PtPdSe3S (Cm)

PtPdSe3S was built from PtPdS4 (C2/m) by replacing 75% of the S by Se in an ordered pattern.

The geometry is from r2SCAN+D3(BJ) (VASP, 450 eV cutoff) under symmetry constraints. Single-point runs followed with the hybrid HSE06+D3(BJ) (VASP) and TPSS (VASP). Values from rev-vdW-DF2 (Quantum ESPRESSO) follow a separate relaxation.

Computing times, on virtual CPUs of a shared Intel Xeon server
Method | k-points | One run
r2SCAN+D3(BJ) (VASP) | 11×11×6 | not given
r2SCAN+D3(BJ) (GPAW) | 11×11×6 | 8.9 min on 8 CPUs
rev-vdW-DF2 (Quantum ESPRESSO) | 11×11×6 | not given
OFR2 (VASP) | 11×11×6 | not given
TPSS (VASP) | 11×11×6 | not given
HSE06+D3(BJ) (VASP) | 6×6×3 | not given
One run is the wall time to compute the 6-atom cell from scratch, at fixed geometry with those k-points, plus any analysis of its bands, orbitals and charges, which differs between methods.

Spin-orbit coupling is left out of the properties listed below, though the crystal holds Pt. The formation energy's elemental references include the S8 molecule. The density of states is a broadened average over interpolated bands, and can be 20% or more from the value at the Fermi level itself.

The crystal is monoclinic (Cm). Its primitive cell in extended XYZ format, in Å:
6
Lattice="5.7482 -1.8176 -0.1166 5.7482 1.8176 -0.1166 -1.022 0 6.2239" pbc="T T T"
Se 0.928 0 2.281
Se 4.227 0 0.699
Se 6.234 0 5.291
S 9.604 0 3.717
Pd 10.461 0 5.966
Pt 5.207 0 3.014

Band gap (eV): r2SCAN+D3(BJ) gives 0.14, HSE06+D3(BJ) gives 0.41, rev-vdW-DF2 gives 0.00, TPSS gives 0.06
Formation energy (eV/atom): r2SCAN+D3(BJ) gives −0.364, rev-vdW-DF2 gives −0.307
Volume per atom (Å³): r2SCAN+D3(BJ) gives 21.60, rev-vdW-DF2 gives 21.77
Density of states within 0.4 eV of E_F (states/eV per atom): rev-vdW-DF2 gives 0.25

Its r2SCAN+D3(BJ) energy of mixing from PtPdS4 and PtPdSe4 in the C2/m structure is +3 meV/atom.